Relaxed structures: Ga4TeSe2S

One point defect at a time was put into Ga4TeSe2S: Te-on-Ga antisite (site 2 of 4); Te-on-Se antisite (site 1 of 2); Ga interstitial. The perfect cell has 32 atoms. Its lattice was held, and the atoms relaxed.

Ga4TeSe2S (P3m1), relaxed in PBE+D3(BJ) (GPAW):
{"group": "P3m1", "cell": {"a": 3.818, "c": 15.985}, "sites": [["Ga", "1a", 0, 0, 0.6739], ["Ga", "1a", 0, 0, 0.8274], ["Ga", "1b", "1/3", "2/3", 0.1792], ["Ga", "1b", "1/3", "2/3", 0.3317], ["S", "1b", "1/3", "2/3", 0.8897], ["Se", "1a", 0, 0, 0.4048], ["Se", "1b", "1/3", "2/3", 0.6015], ["Te", "1a", 0, 0, 0.0918]]}

A neutral Te-on-Ga antisite (site 2 of 4) in Ga4TeSe2S (P3m1), 32-atom cell, spin-polarized, relaxed in PBE+D3(BJ) (GPAW):
32
Lattice="7.635 0 0 -3.8175 6.6121 0 0 0 15.9848" pbc="T T T"
S 5.76 1.045 1.746
S 1.942 1.055 1.741
S 0.025 4.36 1.745
S 3.86 4.359 1.711
Ga 0.03 2.155 2.742
Ga 3.851 2.163 2.732
Ga 1.954 5.445 2.72
Ga -1.884 5.463 2.744
Ga 0.016 2.157 5.193
Ga 3.832 2.162 5.185
Ga 1.953 5.434 5.16
Ga -1.894 5.473 5.201
Se 5.735 1.019 6.305
Se 0.034 4.375 6.323
Se 1.926 1.068 6.356
Se 3.848 4.352 6.368
Se -0.768 2.536 9.033
Se -2.046 5.69 9.451
Se 3.739 2.181 9.648
Se 1.815 5.473 9.555
Ga -0.238 4.403 10.551
Ga 3.824 4.483 10.646
Ga 5.765 1.096 10.654
Te 1.597 1.634 11.069
Ga -0.026 4.276 13.008
Ga 5.935 1.091 13.098
Ga 3.879 4.428 13.087
Ga 2.248 1.08 13.502
Te 1.876 5.454 14.392
Te 0.16 2.165 14.609
Te 4.162 2.309 14.638
Te -1.829 5.404 14.602

A neutral Te-on-Se antisite (site 1 of 2) in Ga4TeSe2S (P3m1), 32-atom cell, relaxed in PBE+D3(BJ) (GPAW):
{"group": "P3m1", "cell": {"a": 7.635, "c": 15.985}, "sites": [["Ga", "1a", 0, 0, 0.6697], ["Ga", "1a", 0, 0, 0.822], ["Ga", "1b", "1/3", "2/3", 0.1706], ["Ga", "1b", "1/3", "2/3", 0.3241], ["Ga", "3d", 0.0011, 0.5005, 0.8223], ["Ga", "3d", 0.0014, 0.5007, 0.67], ["Ga", "3d", 0.3349, 0.1675, 0.1704], ["Ga", "3d", 0.3395, 0.1697, 0.3233], ["S", "1a", 0, 0, 0.1095], ["S", "3d", 0.0006, 0.5003, 0.1078], ["Se", "1b", "1/3", "2/3", 0.5956], ["Se", "3d", 0.3346, 0.1673, 0.5972], ["Se", "3d", 0.5002, 0.0004, 0.3964], ["Te", "1a", 0, 0, 0.4089], ["Te", "1b", "1/3", "2/3", 0.9101], ["Te", "3d", 0.3333, 0.1667, 0.9091]]}

A neutral Ga interstitial in Ga4TeSe2S (P3m1), 32-atom cell, relaxed in PBE+D3(BJ) (GPAW):
{"group": "P3m1", "cell": {"a": 7.635, "c": 15.985}, "sites": [["Ga", "1a", 0, 0, 0.0153], ["Ga", "1b", "1/3", "2/3", 0.653], ["Ga", "1b", "1/3", "2/3", 0.8047], ["Ga", "1c", "2/3", "1/3", 0.1771], ["Ga", "1c", "2/3", "1/3", 0.3311], ["Ga", "3d", 0.1678, 0.3355, 0.332], ["Ga", "3d", 0.1707, 0.3414, 0.1787], ["Ga", "3d", 0.3353, 0.1677, 0.6646], ["Ga", "3d", 0.3387, 0.1694, 0.8178], ["S", "1b", "1/3", "2/3", 0.1113], ["S", "3d", 0.3305, 0.1652, 0.1159], ["Se", "1b", "1/3", "2/3", 0.4056], ["Se", "1c", "2/3", "1/3", 0.5908], ["Se", "3d", 0.1634, 0.3267, 0.5893], ["Se", "3d", 0.3335, 0.1667, 0.4032], ["Te", "1c", "2/3", "1/3", 0.9102], ["Te", "3d", 0.1724, 0.3448, 0.902]]}
